Relaxed structures from a DFT study of Si on O's site in HfO2 (Pca21)

They can include metastable forms and reference structures, such as a clean host or a free molecule. Learned potentials proposed many of the starting structures, and made any amorphous part.

A periodic cell (Hf32O63Si, charge +2), relaxed in DD-RSH-CAM:
96
Lattice="10.4923 0 0 5.2462 -10.0601 0 5.2462 0 -10.1175" pbc="T T T"
Hf 13.291 -6.204 -10.11
O 9.235 -4.873 -8.857
O 11.919 -0.199 -8.854
O 6.631 -0.031 -8.888
O 14.551 -9.889 -8.844
O 19.883 -9.723 -8.804
O 11.893 -5.22 -8.807
O 17.158 -5.245 -8.849
O 14.52 -4.841 -8.847
O 16.468 -7.852 -8.311
O 13.749 -7.228 -8.306
O 5.953 -2.856 -8.323
O 11.191 -2.89 -8.301
O 8.558 -2.156 -8.3
O 13.84 -2.106 -8.335
Si 10.26 -8.426 -8.111
O 8.839 -7.385 -8.108
Hf 15.542 -6.184 -7.564
Hf 7.661 -3.834 -7.591
Hf 12.987 -3.805 -7.575
Hf 10.31 -1.213 -7.574
Hf 13.01 -8.947 -7.514
Hf 18 -8.939 -7.477
Hf 10.341 -5.913 -7.453
Hf 5.114 -1.215 -7.527
O 9.021 -9.911 -6.32
O 14.335 -9.889 -6.309
O 6.467 -5.226 -6.332
O 11.752 -5.132 -6.27
O 9.106 -4.761 -6.329
O 14.335 -4.841 -6.32
O 6.545 -0.312 -6.283
O 11.638 -0.163 -6.314
O 12.449 -7.889 -5.779
O 15.032 -7.2 -5.79
O 7.168 -2.899 -5.775
O 12.407 -2.812 -5.803
O 4.543 -2.194 -5.797
O 9.791 -2.158 -5.757
O 7.142 -7.885 -5.719
O 9.832 -7.046 -5.659
Hf 10.685 -8.854 -5.158
Hf 15.867 -8.875 -4.99
Hf 8.051 -6.191 -5.025
Hf 13.298 -6.195 -5.026
Hf 5.432 -3.862 -5.042
Hf 10.684 -3.801 -4.987
Hf 8.03 -1.206 -5.026
Hf 13.29 -1.185 -5.023
O 9.308 -9.86 -3.823
O 14.512 -9.897 -3.789
O 6.654 -5.226 -3.782
O 11.922 -5.188 -3.771
O 9.279 -4.826 -3.785
O 14.533 -4.839 -3.791
O 6.654 -0.169 -3.794
O 11.908 -0.175 -3.835
O 11.219 -7.87 -3.276
O 13.85 -7.209 -3.28
O 5.978 -2.852 -3.257
O 3.36 -2.161 -3.253
O 5.935 -7.941 -3.161
O 8.576 -7.183 -3.245
O 11.24 -2.844 -3.238
O 8.598 -2.2 -3.236
Hf 7.778 -8.914 -2.593
Hf 12.926 -8.872 -2.548
Hf 5.085 -6.188 -2.541
Hf 10.331 -6.213 -2.538
Hf 7.706 -3.874 -2.522
Hf 12.976 -3.834 -2.51
Hf 5.106 -1.156 -2.544
Hf 10.319 -1.197 -2.544
O 1.324 -0.291 -1.354
O 9.121 -9.859 -1.272
O 14.33 -9.907 -1.29
O 11.734 -5.229 -1.264
O 3.849 -4.833 -1.269
O 9.095 -4.841 -1.257
O 6.476 -0.179 -1.266
O 6.46 -5.205 -1.242
O 7.193 -7.871 -0.799
O 4.481 -7.179 -0.794
O 12.415 -7.884 -0.709
O 9.793 -7.193 -0.71
O 1.932 -2.885 -0.687
O 7.153 -2.851 -0.717
O 4.537 -2.166 -0.722
O 9.791 -2.171 -0.722
Hf 5.481 -8.866 -0.398
Hf 13.258 -6.163 -0.066
Hf 10.666 -8.888 -0.008
Hf 10.665 -3.861 -0.01
Hf 5.41 -3.845 0.001
Hf 2.81 -1.164 -0.007
Hf 8.027 -1.207 -0.033

A periodic cell (Hf32O63Si, charge +1, net moment 1 μB), relaxed in DD-RSH-CAM:
96
Lattice="10.4923 0 0 5.2462 -10.0601 0 5.2462 0 -10.1175" pbc="T T T"
Hf 13.286 -6.217 -10.102
Hf 15.916 -3.863 -10.112
O 14.545 -9.894 -8.857
O 9.231 -4.828 -8.874
O 6.663 -0.172 -8.914
O 11.91 -0.201 -8.864
O 19.843 -9.684 -8.819
O 11.918 -5.182 -8.814
O 17.16 -5.25 -8.842
O 14.528 -4.85 -8.84
O 16.458 -7.867 -8.313
O 13.741 -7.238 -8.304
O 5.941 -2.856 -8.304
O 11.202 -2.874 -8.303
O 8.571 -2.168 -8.299
O 13.846 -2.093 -8.34
O 8.78 -7.335 -8.172
Si 10.302 -8.289 -8.052
Hf 15.545 -6.196 -7.564
Hf 7.652 -3.831 -7.583
Hf 13.003 -3.787 -7.57
Hf 10.306 -1.201 -7.578
Hf 5.12 -1.142 -7.558
Hf 12.96 -8.969 -7.543
Hf 18.041 -8.936 -7.513
Hf 10.364 -5.846 -7.471
O 9.014 -9.927 -6.31
O 14.325 -9.886 -6.327
O 6.447 -5.223 -6.329
O 11.767 -5.118 -6.253
O 9.063 -4.755 -6.289
O 14.33 -4.846 -6.32
O 6.551 -0.334 -6.274
O 11.646 -0.16 -6.33
O 12.453 -7.91 -5.774
O 15.033 -7.197 -5.784
O 7.172 -2.899 -5.757
O 12.402 -2.806 -5.801
O 4.542 -2.195 -5.809
O 9.799 -2.152 -5.752
O 7.149 -7.885 -5.747
O 9.819 -7.045 -5.629
Hf 10.676 -8.846 -5.17
Hf 15.876 -8.879 -5.019
Hf 8.048 -6.194 -5.03
Hf 13.295 -6.204 -5.032
Hf 5.427 -3.852 -5.048
Hf 10.675 -3.804 -4.981
Hf 8.034 -1.2 -5.031
Hf 13.296 -1.189 -5.027
O 9.303 -9.857 -3.821
O 14.517 -9.892 -3.798
O 6.655 -5.222 -3.777
O 11.922 -5.196 -3.764
O 9.283 -4.823 -3.765
O 14.535 -4.845 -3.792
O 6.657 -0.171 -3.793
O 11.905 -0.179 -3.841
O 11.218 -7.872 -3.268
O 13.848 -7.21 -3.277
O 5.978 -2.852 -3.253
O 3.361 -2.17 -3.251
O 5.948 -7.929 -3.204
O 8.568 -7.177 -3.224
O 11.243 -2.848 -3.235
O 8.601 -2.202 -3.236
Hf 7.765 -8.911 -2.59
Hf 12.924 -8.871 -2.55
Hf 5.108 -1.152 -2.552
Hf 10.321 -1.194 -2.551
Hf 5.09 -6.2 -2.541
Hf 10.33 -6.215 -2.53
Hf 7.709 -3.878 -2.518
Hf 12.978 -3.853 -2.507
O 1.32 -0.289 -1.364
O 9.12 -9.864 -1.28
O 14.328 -9.916 -1.299
O 11.731 -5.234 -1.253
O 3.851 -4.856 -1.27
O 6.474 -0.18 -1.269
O 6.46 -5.213 -1.24
O 9.091 -4.845 -1.244
O 7.182 -7.89 -0.784
O 4.496 -7.208 -0.793
O 12.415 -7.889 -0.71
O 9.789 -7.197 -0.704
O 1.94 -2.898 -0.689
O 7.166 -2.849 -0.72
O 4.555 -2.175 -0.738
O 9.803 -2.17 -0.721
Hf 5.47 -8.907 -0.346
Hf 10.662 -8.892 -0.008
Hf 13.279 -6.185 -0.036
Hf 5.42 -3.84 -0.005
Hf 2.817 -1.182 -0.016
Hf 8.033 -1.196 -0.03

A periodic cell (Hf32O63Si), relaxed in DD-RSH-CAM:
96
Lattice="10.4923 0 0 5.2462 -10.0601 0 5.2462 0 -10.1175" pbc="T T T"
Hf 15.93 -8.887 -10.115
Hf 13.267 -6.225 -10.095
Hf 18.491 -6.188 -10.112
Hf 15.894 -3.871 -10.115
O 14.602 -9.94 -8.863
O 17.074 -5.192 -8.879
O 9.207 -4.74 -8.886
O 6.711 -0.3 -8.94
O 12.019 -0.121 -8.876
O 11.859 -5.207 -8.832
O 14.476 -4.841 -8.843
O 19.958 -9.491 -8.729
O 11.246 -2.829 -8.362
O 16.388 -7.897 -8.286
O 13.738 -7.256 -8.309
O 5.933 -2.857 -8.29
O 8.597 -2.169 -8.278
O 13.863 -2.067 -8.342
O 8.383 -7.001 -8.242
Si 10.59 -8.358 -7.922
Hf 13.047 -9.05 -7.579
Hf 15.533 -6.2 -7.576
Hf 7.638 -3.825 -7.59
Hf 12.968 -3.81 -7.592
Hf 10.368 -1.2 -7.556
Hf 18.154 -8.796 -7.541
Hf 10.22 -5.93 -7.511
Hf 5.157 -1.127 -7.549
O 9.063 -9.914 -6.314
O 14.393 -9.915 -6.288
O 6.423 -5.223 -6.338
O 11.711 -5.152 -6.314
O 14.301 -4.856 -6.329
O 9.032 -4.764 -6.285
O 6.615 -0.397 -6.261
O 11.712 -0.145 -6.349
O 12.481 -7.936 -5.779
O 15.045 -7.198 -5.777
O 12.401 -2.82 -5.824
O 4.549 -2.192 -5.805
O 9.819 -2.178 -5.759
O 7.174 -7.885 -5.722
O 7.185 -2.928 -5.728
O 9.814 -7.017 -5.522
Hf 10.702 -8.841 -5.162
Hf 13.281 -6.223 -5.057
Hf 5.414 -3.857 -5.053
Hf 13.298 -1.176 -5.065
Hf 15.902 -8.894 -5.036
Hf 8.03 -6.183 -5.013
Hf 10.673 -3.851 -5.011
Hf 8.062 -1.22 -5.02
O 9.297 -9.853 -3.827
O 14.533 -9.895 -3.769
O 6.632 -5.224 -3.778
O 11.915 -5.207 -3.794
O 14.521 -4.852 -3.801
O 9.269 -4.81 -3.757
O 6.663 -0.17 -3.793
O 11.911 -0.189 -3.849
O 11.22 -7.881 -3.253
O 13.834 -7.216 -3.277
O 5.971 -2.855 -3.258
O 11.231 -2.856 -3.253
O 3.349 -2.171 -3.266
O 5.944 -7.931 -3.208
O 8.539 -7.16 -3.18
O 8.591 -2.196 -3.208
Hf 7.756 -8.916 -2.589
Hf 5.099 -1.152 -2.568
Hf 12.933 -8.882 -2.536
Hf 5.066 -6.213 -2.541
Hf 10.316 -6.224 -2.531
Hf 7.7 -3.889 -2.527
Hf 12.967 -3.862 -2.522
Hf 10.329 -1.202 -2.537
O 1.297 -0.253 -1.367
O 9.116 -9.87 -1.28
O 6.453 -5.227 -1.256
O 11.698 -5.213 -1.282
O 3.844 -4.859 -1.278
O 6.465 -0.198 -1.273
O 14.324 -9.911 -1.239
O 9.073 -4.85 -1.24
O 7.186 -7.896 -0.78
O 4.499 -7.217 -0.773
O 4.567 -2.196 -0.767
O 12.4 -7.882 -0.726
O 9.79 -7.195 -0.693
O 1.927 -2.894 -0.71
O 7.166 -2.873 -0.734
O 9.802 -2.163 -0.717
Hf 5.488 -8.895 -0.279
Hf 5.407 -3.867 -0.021
Hf 2.843 -1.218 -0.026
Hf 8.008 -1.234 -0.037

A periodic cell (Hf32O63Si, charge -1, net moment 1 μB), relaxed in DD-RSH-CAM:
96
Lattice="10.4923 0 0 5.2462 -10.0601 0 5.2462 0 -10.1175" pbc="T T T"
Hf 13.256 -6.247 -10.083
Hf 18.507 -6.199 -10.104
Hf 15.883 -3.866 -10.108
O 14.577 -9.929 -8.877
O 19.725 -9.87 -8.948
O 17.086 -5.195 -8.868
O 9.188 -4.712 -8.896
O 6.71 -0.287 -8.934
O 11.916 -0.18 -8.868
O 11.879 -5.181 -8.832
O 14.495 -4.866 -8.84
O 16.419 -7.91 -8.302
O 13.795 -7.256 -8.303
O 8.423 -7.039 -8.256
O 11.21 -2.871 -8.315
O 5.925 -2.836 -8.301
O 13.842 -2.158 -8.332
O 8.588 -2.149 -8.268
Si 10.76 -8.143 -7.897
Hf 13.08 -9.037 -7.57
Hf 18.205 -8.846 -7.597
Hf 15.559 -6.21 -7.579
Hf 7.619 -3.803 -7.59
Hf 12.984 -3.821 -7.577
Hf 10.375 -1.195 -7.577
Hf 5.12 -1.065 -7.604
Hf 10.25 -5.825 -7.505
O 11.741 -0.163 -6.354
O 9.064 -9.916 -6.332
O 14.426 -9.917 -6.303
O 6.43 -5.213 -6.33
O 11.72 -5.145 -6.277
O 14.318 -4.861 -6.324
O 9.012 -4.737 -6.257
O 6.61 -0.373 -6.298
O 7.198 -7.891 -5.765
O 15.065 -7.198 -5.775
O 12.411 -2.83 -5.79
O 4.549 -2.179 -5.802
O 12.551 -7.985 -5.66
O 7.174 -2.907 -5.73
O 9.823 -2.169 -5.75
O 9.814 -7.008 -5.499
Hf 10.707 -8.823 -5.181
Hf 15.933 -8.896 -5.063
Hf 5.413 -3.843 -5.052
Hf 13.31 -1.174 -5.068
Hf 8.027 -6.193 -5.012
Hf 13.294 -6.221 -5.04
Hf 10.673 -3.83 -4.984
Hf 8.059 -1.203 -5.039
O 14.531 -9.88 -3.811
O 9.292 -9.845 -3.837
O 6.641 -5.209 -3.772
O 11.921 -5.208 -3.775
O 14.529 -4.85 -3.796
O 6.652 -0.179 -3.806
O 11.908 -0.187 -3.841
O 9.274 -4.81 -3.742
O 3.346 -2.167 -3.253
O 5.954 -7.913 -3.246
O 11.201 -7.884 -3.236
O 8.526 -7.159 -3.164
O 13.836 -7.196 -3.249
O 5.961 -2.853 -3.243
O 11.232 -2.856 -3.234
O 8.585 -2.193 -3.233
Hf 7.735 -8.91 -2.571
Hf 12.924 -8.878 -2.566
Hf 10.317 -1.186 -2.557
Hf 5.095 -1.141 -2.571
Hf 5.074 -6.213 -2.529
Hf 10.308 -6.222 -2.526
Hf 7.7 -3.872 -2.506
Hf 12.968 -3.863 -2.509
O 1.277 -0.262 -1.353
O 9.107 -9.871 -1.288
O 14.316 -9.914 -1.333
O 11.692 -5.216 -1.268
O 3.848 -4.859 -1.275
O 6.466 -0.187 -1.281
O 6.451 -5.234 -1.248
O 9.061 -4.863 -1.228
O 7.149 -7.918 -0.76
O 4.495 -7.226 -0.774
O 4.564 -2.179 -0.754
O 12.404 -7.893 -0.721
O 9.776 -7.204 -0.696
O 1.93 -2.9 -0.697
O 7.167 -2.873 -0.717
O 9.795 -2.171 -0.742
Hf 5.417 -8.93 -0.205
Hf 10.676 -8.892 -0.007
Hf 5.423 -3.846 -0.025
Hf 2.824 -1.206 -0.029
Hf 8.04 -1.174 -0.011

A periodic cell (Hf32O63Si, charge -2), relaxed in DD-RSH-CAM:
96
Lattice="10.4923 0 0 5.2462 -10.0601 0 5.2462 0 -10.1175" pbc="T T T"
Hf 15.938 -8.885 -10.106
Hf 13.253 -6.249 -10.087
Hf 18.491 -6.176 -10.107
Hf 15.868 -3.849 -10.107
O 19.705 -10.013 -9.023
O 14.577 -9.91 -8.878
O 17.069 -5.154 -8.885
O 9.199 -4.697 -8.904
O 6.728 -0.259 -8.929
O 11.928 -0.171 -8.868
O 11.876 -5.187 -8.843
O 14.496 -4.871 -8.849
O 16.444 -7.902 -8.307
O 13.818 -7.239 -8.298
O 11.213 -2.861 -8.323
O 5.943 -2.817 -8.312
O 13.841 -2.208 -8.343
O 8.594 -2.141 -8.273
O 8.332 -6.912 -8.247
Si 10.685 -8.224 -7.837
Hf 18.33 -8.804 -7.606
Hf 15.582 -6.212 -7.594
Hf 7.639 -3.801 -7.6
Hf 12.981 -3.836 -7.586
Hf 10.389 -1.166 -7.591
Hf 5.117 -1.052 -7.61
Hf 13.053 -8.975 -7.549
Hf 10.256 -5.879 -7.522
O 11.759 -0.17 -6.354
O 9.053 -9.971 -6.309
O 14.436 -9.906 -6.316
O 6.445 -5.213 -6.338
O 11.728 -5.173 -6.282
O 14.33 -4.865 -6.33
O 9.035 -4.746 -6.27
O 6.614 -0.38 -6.291
O 7.239 -7.897 -5.766
O 15.084 -7.195 -5.779
O 12.412 -2.853 -5.79
O 4.548 -2.196 -5.791
O 9.831 -2.168 -5.759
O 7.187 -2.915 -5.732
O 12.591 -8.017 -5.568
O 9.846 -6.991 -5.435
Hf 10.712 -8.83 -5.168
Hf 15.952 -8.901 -5.088
Hf 5.419 -3.846 -5.06
Hf 8.069 -1.197 -5.057
Hf 13.295 -1.192 -5.066
Hf 8.038 -6.187 -5.016
Hf 13.304 -6.218 -5.037
Hf 10.671 -3.844 -5.008
O 14.536 -9.875 -3.829
O 9.284 -9.846 -3.829
O 6.645 -5.212 -3.777
O 11.919 -5.211 -3.778
O 14.532 -4.852 -3.801
O 6.65 -0.191 -3.803
O 11.905 -0.185 -3.835
O 9.271 -4.801 -3.743
O 5.951 -7.908 -3.259
O 11.226 -2.852 -3.253
O 11.188 -7.899 -3.201
O 13.831 -7.181 -3.224
O 5.952 -2.857 -3.243
O 3.341 -2.168 -3.243
O 8.575 -2.185 -3.242
O 8.509 -7.152 -3.147
Hf 7.719 -8.908 -2.556
Hf 12.924 -8.878 -2.576
Hf 10.313 -1.176 -2.561
Hf 5.088 -1.138 -2.571
Hf 5.075 -6.217 -2.525
Hf 10.297 -6.224 -2.529
Hf 7.697 -3.87 -2.515
Hf 12.955 -3.858 -2.512
O 14.306 -9.907 -1.353
O 9.099 -9.87 -1.288
O 6.444 -5.244 -1.253
O 11.675 -5.202 -1.275
O 3.843 -4.846 -1.284
O 1.259 -0.256 -1.34
O 6.461 -0.186 -1.282
O 9.049 -4.87 -1.235
O 9.777 -2.182 -0.777
O 7.139 -7.921 -0.746
O 12.417 -7.89 -0.718
O 4.498 -7.211 -0.747
O 9.777 -7.203 -0.691
O 1.927 -2.888 -0.705
O 7.16 -2.903 -0.73
O 4.567 -2.17 -0.749
Hf 5.386 -8.93 -0.15
Hf 5.417 -3.845 -0.025
Hf 2.822 -1.192 -0.02
Hf 8.011 -1.187 -0.031

A periodic cell (Hf32O63Si, charge +5, atomic moments summing to 0.5 μB), relaxed in r2SCAN:
96
Lattice="10.4923 0 0 5.2462 -10.0601 0 5.2462 0 -10.1175" pbc="T T T"
Hf 13.335 -6.202 -10.094
Hf 10.692 -3.856 -10.112
Hf 8.087 -1.196 -10.101
Hf 13.299 -1.222 -10.085
O 9.283 -4.88 -8.862
O 14.592 -9.862 -8.793
O 17.213 -5.271 -8.808
O 11.947 -5.179 -8.839
O 14.562 -4.809 -8.835
O 6.778 -0.188 -8.825
O 11.903 -0.217 -8.845
O 20.042 -9.751 -8.614
O 16.348 -7.785 -8.416
O 6.022 -2.907 -8.377
O 8.629 -2.229 -8.356
O 11.172 -7.831 -8.275
O 13.787 -7.155 -8.311
O 11.231 -2.864 -8.296
O 13.911 -2.101 -8.267
O 8.729 -7.45 -8.062
Hf 13.067 -8.9 -7.621
Hf 15.549 -6.129 -7.557
Hf 10.448 -5.956 -7.593
Hf 7.72 -3.869 -7.59
Hf 12.992 -3.79 -7.573
Hf 17.756 -8.846 -7.505
Hf 5.207 -1.342 -7.532
Hf 10.27 -1.251 -7.536
Si 9.943 -8.617 -7.323
O 11.227 -9.574 -6.531
O 8.846 -9.609 -6.3
O 11.785 -5.185 -6.273
O 6.457 -5.103 -6.29
O 9.117 -4.892 -6.311
O 14.366 -4.755 -6.284
O 11.468 -0.085 -6.254
O 14.061 -9.958 -6.222
O 10.018 -7.37 -6.037
O 7.039 -2.609 -5.969
O 14.859 -7.273 -5.878
O 17.446 -7.725 -5.782
O 12.399 -2.78 -5.804
O 9.758 -2.247 -5.753
O 4.546 -2.051 -5.755
Hf 8.017 -6.173 -5.053
Hf 13.376 -6.109 -4.994
Hf 5.426 -3.786 -5.035
Hf 10.722 -3.842 -4.982
Hf 13.264 -1.148 -5.023
Hf 15.813 -8.803 -4.892
Hf 8.108 -1.291 -4.872
Hf 10.567 -8.749 -4.617
O 6.697 -0.104 -3.883
O 6.722 -5.229 -3.787
O 9.303 -4.88 -3.781
O 14.602 -4.864 -3.776
O 11.96 -0.153 -3.763
O 9.301 -9.984 -3.714
O 14.595 -9.937 -3.661
O 11.957 -5.217 -3.747
O 8.861 -7.424 -3.565
O 13.963 -7.282 -3.319
O 6.09 -2.819 -3.313
O 3.396 -2.241 -3.311
O 6.075 -7.849 -3.195
O 11.261 -2.865 -3.236
O 8.674 -2.235 -3.166
O 11.368 -7.825 -3.054
Hf 7.765 -8.904 -2.501
Hf 13.063 -8.907 -2.451
Hf 5.122 -6.204 -2.47
Hf 10.374 -6.146 -2.471
Hf 7.747 -3.9 -2.484
Hf 13.011 -3.85 -2.487
Hf 5.122 -1.25 -2.487
Hf 10.412 -1.228 -2.434
O 3.869 -4.88 -1.251
O 9.145 -4.849 -1.252
O 1.299 -0.199 -1.256
O 6.529 -0.223 -1.302
O 9.138 -9.895 -1.23
O 11.775 -5.267 -1.222
O 6.505 -5.209 -1.245
O 14.401 -9.888 -1.123
O 9.76 -7.239 -0.797
O 4.564 -2.22 -0.761
O 7.196 -7.874 -0.716
O 4.56 -7.229 -0.699
O 1.942 -2.854 -0.744
O 7.191 -2.856 -0.702
O 9.823 -2.187 -0.657
O 12.473 -7.938 -0.638
Hf 5.503 -8.908 -0.069
Hf 10.676 -8.913 -0.062
Hf 13.301 -6.226 -0.002
Hf 10.719 -3.881 -0.005

A periodic cell (Hf32O63Si, charge +5, atomic moments summing to 0.5 μB), relaxed in r2SCAN:
96
Lattice="10.4923 0 0 5.2462 -10.0601 0 5.2462 0 -10.1175" pbc="T T T"
Hf 15.958 -8.889 -10.094
Hf 10.675 -3.808 -10.086
Hf 15.955 -3.835 -10.101
Hf 8.07 -1.174 -10.113
O 6.66 -0.15 -8.863
O 14.57 -9.912 -8.839
O 19.836 -9.82 -8.808
O 17.215 -5.228 -8.793
O 9.28 -4.813 -8.845
O 14.647 -4.842 -8.824
O 11.939 -0.221 -8.836
O 12.174 -5.339 -8.614
O 8.479 -7.305 -8.415
O 6.006 -2.801 -8.357
O 13.892 -2.124 -8.377
O 16.41 -7.935 -8.31
O 13.796 -7.26 -8.274
O 11.288 -2.929 -8.269
O 8.609 -2.166 -8.298
O 11.353 -7.64 -8.062
Hf 13.07 -9.134 -7.593
Hf 18.171 -8.961 -7.556
Hf 15.692 -6.189 -7.622
Hf 5.097 -1.161 -7.591
Hf 10.371 -1.24 -7.573
Hf 9.887 -6.244 -7.504
Hf 7.647 -3.779 -7.536
Hf 13.076 -3.687 -7.531
Si 12.566 -6.473 -7.323
O 13.851 -5.516 -6.53
O 9.079 -9.987 -6.29
O 14.408 -9.905 -6.273
O 11.469 -5.48 -6.301
O 8.844 -4.946 -6.254
O 11.743 -0.275 -6.284
O 6.493 -0.138 -6.31
O 6.191 -5.131 -6.223
O 12.641 -7.72 -6.037
O 4.417 -2.42 -5.969
O 17.479 -7.816 -5.877
O 9.577 -7.364 -5.782
O 12.414 -2.978 -5.755
O 7.135 -2.783 -5.753
O 9.777 -2.251 -5.806
Hf 10.639 -8.918 -5.053
Hf 15.998 -8.981 -4.994
Hf 10.639 -3.882 -5.023
Hf 8.099 -1.189 -4.983
Hf 13.296 -1.244 -5.034
Hf 7.944 -6.287 -4.891
Hf 5.484 -3.739 -4.873
Hf 13.191 -6.343 -4.616
O 14.566 -4.926 -3.883
O 9.345 -9.86 -3.786
O 9.336 -4.878 -3.762
O 11.978 -0.167 -3.776
O 6.68 -0.15 -3.782
O 14.58 -9.873 -3.747
O 6.726 -5.152 -3.661
O 11.923 -5.106 -3.715
O 11.484 -7.666 -3.565
O 6.094 -7.808 -3.318
O 11.266 -2.789 -3.312
O 3.466 -2.211 -3.312
O 8.698 -7.241 -3.194
O 6.05 -2.796 -3.166
O 8.639 -2.166 -3.237
O 13.991 -7.266 -3.053
Hf 7.744 -8.886 -2.469
Hf 12.996 -8.945 -2.471
Hf 5.194 -6.182 -2.451
Hf 10.389 -6.186 -2.5
Hf 12.99 -3.78 -2.487
Hf 10.388 -1.181 -2.488
Hf 5.125 -1.129 -2.484
Hf 7.788 -3.801 -2.433
O 3.906 -4.807 -1.303
O 9.168 -4.831 -1.256
O 1.246 -0.151 -1.251
O 6.522 -0.181 -1.252
O 9.128 -9.881 -1.245
O 14.399 -9.824 -1.222
O 11.762 -5.196 -1.23
O 6.532 -5.203 -1.123
O 12.383 -7.851 -0.796
O 1.941 -2.811 -0.76
O 7.183 -7.862 -0.697
O 9.82 -7.216 -0.716
O 7.2 -2.843 -0.656
O 4.569 -2.174 -0.704
O 9.811 -2.176 -0.746
O 4.605 -7.152 -0.64
Hf 8.127 -6.183 -0.068
Hf 13.3 -6.178 -0.062
Hf 5.431 -8.865 -0.003
Hf 8.097 -1.15 -0.005

A periodic cell (Hf32O63Si, charge +3, atomic moments summing to 0.6 μB), relaxed in r2SCAN:
96
Lattice="10.4923 0 0 5.2462 -10.0601 0 5.2462 0 -10.1175" pbc="T T T"
O 19.777 -9.806 -8.855
O 12.07 -5.342 -8.865
O 17.167 -5.199 -8.854
O 14.545 -4.957 -8.887
O 9.265 -4.816 -8.856
O 11.881 -0.211 -8.854
O 6.617 -0.131 -8.863
O 14.503 -9.847 -8.822
O 16.325 -7.887 -8.285
O 8.495 -7.238 -8.313
O 11.215 -2.948 -8.286
O 5.935 -2.846 -8.309
O 8.567 -2.13 -8.296
O 13.834 -2.12 -8.339
O 11.374 -7.679 -8.061
Si 12.635 -6.538 -7.8
Hf 18.136 -8.939 -7.562
Hf 7.661 -3.798 -7.584
Hf 13.038 -3.731 -7.566
Hf 10.348 -1.221 -7.584
Hf 5.061 -1.145 -7.599
Hf 12.997 -9.136 -7.489
Hf 9.969 -6.193 -7.493
Hf 15.63 -6.144 -7.52
O 11.783 -5.455 -6.498
O 9.089 -9.861 -6.337
O 14.382 -9.944 -6.288
O 6.472 -5.207 -6.309
O 9.037 -4.835 -6.296
O 14.398 -4.748 -6.295
O 6.49 -0.235 -6.341
O 11.719 -0.229 -6.318
O 7.163 -7.907 -5.769
O 15.092 -7.202 -5.752
O 7.161 -2.857 -5.76
O 12.419 -2.916 -5.79
O 9.798 -2.213 -5.78
O 4.531 -2.146 -5.8
O 12.474 -8.011 -5.663
O 9.73 -7.203 -5.704
Hf 13.373 -6.251 -5.051
Hf 10.676 -8.893 -5.035
Hf 15.934 -8.907 -5.021
Hf 7.98 -6.22 -4.965
Hf 10.665 -3.86 -5.035
Hf 5.411 -3.823 -5.035
Hf 8.062 -1.213 -4.996
Hf 13.304 -1.173 -5.045
O 11.916 -5.225 -3.877
O 9.27 -9.861 -3.796
O 14.536 -9.883 -3.781
O 6.64 -5.194 -3.772
O 14.537 -4.857 -3.786
O 9.284 -4.843 -3.823
O 6.646 -0.204 -3.799
O 11.912 -0.197 -3.789
O 11.195 -7.897 -3.25
O 11.201 -2.872 -3.279
O 3.344 -2.178 -3.258
O 5.972 -7.885 -3.243
O 13.844 -7.205 -3.216
O 5.958 -2.832 -3.229
O 8.595 -2.165 -3.226
O 8.552 -7.151 -3.15
Hf 10.376 -6.181 -2.587
Hf 12.964 -3.869 -2.559
Hf 7.708 -8.898 -2.524
Hf 12.941 -8.887 -2.542
Hf 5.08 -6.202 -2.511
Hf 7.689 -3.82 -2.535
Hf 10.348 -1.182 -2.527
Hf 5.079 -1.146 -2.53
O 9.091 -9.871 -1.251
O 14.366 -9.833 -1.275
O 6.475 -5.188 -1.268
O 11.737 -5.228 -1.299
O 3.852 -4.823 -1.27
O 9.165 -4.753 -1.336
O 1.228 -0.193 -1.274
O 6.482 -0.191 -1.272
O 7.139 -7.896 -0.723
O 12.407 -7.895 -0.713
O 4.555 -7.173 -0.662
O 9.809 -7.197 -0.749
O 1.922 -2.854 -0.737
O 7.171 -2.855 -0.695
O 4.543 -2.16 -0.698
O 9.801 -2.139 -0.702
Hf 8.102 -6.181 -0.286
Hf 5.393 -8.914 -0.077
Hf 10.663 -8.882 0
Hf 13.261 -6.181 -0.044
Hf 10.683 -3.854 -0.018
Hf 5.4 -3.816 -0.02
Hf 2.788 -1.17 -0.014
Hf 8.05 -1.141 -0.041
